Relaxed structures: TaSi

Films of TaSi with (0001) faces were cut to different thicknesses. Each has the bulk's composition, and bare surfaces. The in-plane lattice was held at the bulk's, and all atoms relaxed.

TaSi (P63/mmc), relaxed in LDA (VASP):
{"group": "P6_3/mmc", "cell": {"a": 4.338, "c": 4.926}, "sites": [["Si", "2c", "1/3", "2/3", 0.25], ["Ta", "2d", "1/3", "2/3", 0.75]]}

The (0001) surface of TaSi (P63/mmc), 4.9 Å film, relaxed in LDA (VASP):
4
Lattice="4.3376 0 0 -2.1688 3.7565 0 0 0 15.4607" pbc="T T F"
Si 2.169 1.252 6.161
Ta 0 2.504 6.801
Ta 2.169 1.252 8.66
Si 0 2.504 9.3

The (0001) surface of TaSi (P63/mmc), 9.8 Å film, relaxed in LDA (VASP):
8
Lattice="4.3376 0 0 -2.1688 3.7565 0 0 0 20.3821" pbc="T T F"
Si 2.169 1.252 6.217
Ta 0 2.504 6.78
Ta 2.169 1.252 8.726
Si 0 2.504 9.187
Si 2.169 1.252 11.195
Ta 0 2.504 11.656
Ta 2.169 1.252 13.602
Si 0 2.504 14.165

The (0001) surface of TaSi (P63/mmc), 14.8 Å film, relaxed in LDA (VASP):
12
Lattice="4.3376 0 0 -2.1688 3.7565 0 0 0 25.3035" pbc="T T F"
Si 2.169 1.252 6.069
Ta 0 2.504 6.799
Ta 2.169 1.252 8.522
Si 0 2.504 9.26
Si 2.169 1.252 11.065
Ta 0 2.504 11.822
Ta 2.169 1.252 13.481
Si 0 2.504 14.239
Si 2.169 1.252 16.043
Ta 0 2.504 16.782
Ta 2.169 1.252 18.504
Si 0 2.504 19.234

The (0001) surface of TaSi (P63/mmc), 19.7 Å film, relaxed in LDA (VASP):
16
Lattice="4.3376 0 0 -2.1688 3.7565 0 0 0 30.2249" pbc="T T F"
Si 2.169 1.252 6.034
Ta 0 2.504 6.779
Ta 2.169 1.252 8.475
Si 0 2.504 9.234
Si 2.169 1.252 10.996
Ta 0 2.504 11.791
Ta 2.169 1.252 13.408
Si 0 2.504 14.224
Si 2.169 1.252 16.001
Ta 0 2.504 16.817
Ta 2.169 1.252 18.434
Si 0 2.504 19.229
Si 2.169 1.252 20.991
Ta 0 2.504 21.749
Ta 2.169 1.252 23.446
Si 0 2.504 24.191
